Computed properties of KLaPt2Sb2 (Pmm2)

The starting structure is that of BaPtSb (P-6m2), with Ba replaced by equal parts of K and La in one ordered arrangement.

How was it computed?
Structure relaxed by PBE in the program VASP. Relaxed separately: the machine-learned potential PET-OMat-S.

Computing times, on virtual CPUs of a shared server
Method | k-points | One run
PBE (VASP) | 8×8×5 | 3.6 min on 1 CPU
LAK (VASP) | 8×8×5 | 8.8 min on 2 CPUs
PET-OMat-S | n/a | under 1 s on 1 CPU
One run is the wall time to compute the 6-atom cell from scratch, at fixed geometry with those k-points, plus any analysis of its bands, orbitals and charges, which differs between methods.

A machine-learned potential finds that this structure, once disturbed, distorts and gains at least 7 meV per atom. The density of states is a broadened average over interpolated bands, and can be 20% or more from the value at the Fermi level itself. The k-mesh alone can make changes of about 3% in the density of states, so its trend here is hardly resolved.

Where are the atoms?
{"space_group": "Pmm2 (No. 25)", "abc_angstrom": [4.495, 4.592, 7.874], "angles": [90, 90, 90], "sites": [["K", "1b", 0, 0.5, 0.5004], ["Sb", "1d", 0.5, 0.5, 0.166], ["Sb", "1c", 0.5, 0, 0.6675], ["La", "1a", 0, 0, 0.0061], ["Pt", "1c", 0.5, 0, 0.3232], ["Pt", "1d", 0.5, 0.5, 0.8368]]}

What is known of its stability?
At 0 K, PET-OMat-S finds a vibration that is very soft or unstable.

What does the calculation predict?
Formation energy (eV/atom): PBE gives −0.745, PET-OMat-S gives −0.743
Volume per atom (Å³): PBE gives 27.09, PET-OMat-S gives 27.07
Density of states at E_F (states/eV per atom): PBE gives 0.56

It has no band gap in PBE, and the states at the Fermi level are mainly Pt d and Sb p.